Relaxed structures: NiZnGa2

Films of NiZnGa2 with (10-10) faces were cut to different thicknesses. Each has the bulk's composition, and bare surfaces. The in-plane lattice was held at the bulk's, and all atoms relaxed.

NiZnGa2 (P-3m1), relaxed in PBEsol:
{"group": "P-3m1", "cell": {"a": 3.86, "c": 4.799}, "sites": [["Ga", "2d", "1/3", "2/3", 0.3078], ["Ni", "1b", 0, 0, 0.5], ["Zn", "1a", 0, 0, 0]]}

The (10-10) surface of NiZnGa2 (P-3m1), 6.7 Å film, relaxed in PBEsol:
8
Lattice="3.8605 0 0 0 4.7993 0 0 0 18.5568" pbc="T T F"
Ga 0 1.233 6.838
Ni 1.93 2.221 7.639
Zn 1.93 4.624 7.674
Ga 0 3.296 8.658
Ga 1.93 1.503 9.899
Zn 0 0.175 10.883
Ni 0 2.578 10.918
Ga 1.93 3.566 11.719

The (10-10) surface of NiZnGa2 (P-3m1), 10.0 Å film, relaxed in PBEsol:
12
Lattice="3.8605 0 0 0 4.7993 0 0 0 21.8908" pbc="T T F"
Ga 0 1.156 7.027
Ni 1.93 2.216 7.688
Zn 1.93 4.586 7.719
Ga 0 3.298 8.696
Ga 1.93 1.446 9.921
Zn 0 0 10.945
Ni 0 2.4 10.945
Ga 1.93 3.353 11.97
Ga 0 1.501 13.195
Zn 1.93 0.213 14.172
Ni 1.93 2.583 14.203
Ga 0 3.643 14.864

The (10-10) surface of NiZnGa2 (P-3m1), 13.3 Å film, relaxed in PBEsol:
16
Lattice="3.8605 0 0 0 4.7993 0 0 0 25.2249" pbc="T T F"
Ga 0 1.227 6.931
Ni 1.93 2.277 7.599
Zn 1.93 4.652 7.67
Ga 0 3.347 8.664
Ga 1.93 1.55 9.856
Zn 0 0.033 10.898
Ni 0 2.462 10.927
Ga 1.93 3.316 12.094
Ga 0 1.483 13.131
Ni 1.93 2.337 14.298
Zn 1.93 4.766 14.327
Ga 0 3.25 15.369
Ga 1.93 1.452 16.561
Zn 0 0.148 17.554
Ni 0 2.522 17.626
Ga 1.93 3.572 18.294

The (10-10) surface of NiZnGa2 (P-3m1), 16.7 Å film, relaxed in PBEsol:
20
Lattice="3.8605 0 0 0 4.7993 0 0 0 28.5589" pbc="T T F"
Ga 0 1.227 6.925
Ni 1.93 2.275 7.6
Zn 1.93 4.649 7.672
Ga 0 3.345 8.657
Ga 1.93 1.535 9.857
Zn 0 0.035 10.887
Ni 0 2.457 10.91
Ga 1.93 3.346 12.06
Ga 0 1.514 13.13
Zn 1.93 0 14.279
Ni 1.93 2.4 14.279
Ga 0 3.285 15.429
Ga 1.93 1.454 16.499
Ni 0 2.342 17.649
Zn 0 4.764 17.672
Ga 1.93 3.264 18.702
Ga 0 1.454 19.902
Zn 1.93 0.15 20.886
Ni 1.93 2.524 20.959
Ga 0 3.572 21.634
